Dy2ScInO (P4/mmm)

Dy2ScInO was modelled from Y2ScInO (P4/mmm) by replacing Y by Yb, then replacing Yb by Dy.

How was it computed?
The geometry is from PBEsol (our DFT code, 420 eV cutoff) under symmetry constraints. Values from the hybrid HSE06 (our DFT code) and the machine-learned potential SevenNet-l3i5 follow a separate relaxation.

Computing times, on virtual CPUs of a shared AMD EPYC server
Method | k-points | One run
PBEsol (our DFT code) | 8×8×8 | 2.1 min on 1 CPU
r2SCAN (VASP) | 8×8×8 | not given
HSEsol (our DFT code) | 7×7×7 | 2.8 min on 16 CPUs
HSE06 (our DFT code) | 7×7×7 | 9.4 min on 16 CPUs
SevenNet-l3i5 | n/a | under 1 s on 1 CPU
One run is the wall time to compute the 5-atom cell from scratch, at fixed geometry with those k-points, plus any analysis of its bands, orbitals and charges, which differs between methods.

PBEsol: Without U the 4f levels lie too near the Fermi level. HSE06: An open 4f shell can settle in one of several states, which need not be the lowest. HSE06 tends to make a metal's bands too wide and its moments too large, so a GGA is often nearer to measurement. The density of states is a broadened average over interpolated bands, and can be 20% or more from the value at the Fermi level itself. Bulk Dy2ScInO was computed with parallel spins. At its relaxed geometry under PBEsol, the lower of two antiparallel starts ends within 15 meV per magnetic atom, so the true order is left open.

Where are the atoms?
The crystal is tetragonal (P4/mmm). Its primitive cell in POSCAR format:
Dy2ScInO
1.0
4.7384 0 0
0 4.7384 0
0 0 4.4475
O Sc Dy In
1 1 2 1
Direct
0 0 0.5
0 0 0
0 0.5 0.5
0.5 0 0.5
0.5 0.5 0

What is known of its stability?
At 0 K, SevenNet-l3i5 finds it unstable, with imaginary vibration in a supercell of 80 atoms (down to 169i cm⁻¹).

What does the calculation predict?
Property | PBEsol | HSE06 | SevenNet-l3i5
Formation energy (eV/atom) | −1.532 | n/a | −1.534
Spin moment per atom (μB) | 1.79 | 2.19 | n/a
Volume per atom (Å³) | 19.97 | 20.53 | 20.78
Bulk modulus (GPa) | n/a | n/a | 100
Density of states at E_F (states/eV per atom) | 3.30 | 0.47 | n/a

It has no band gap in PBEsol, and the states at the Fermi level are mainly Dy f. It has none in HSEsol or HSE06 either. In VASP, PBEsol gives a density of states at E_F of 2.46 states/eV per atom. All-electron WC in the program FLEUR disagrees on the density of states at E_F, giving 6.19 states/eV per atom.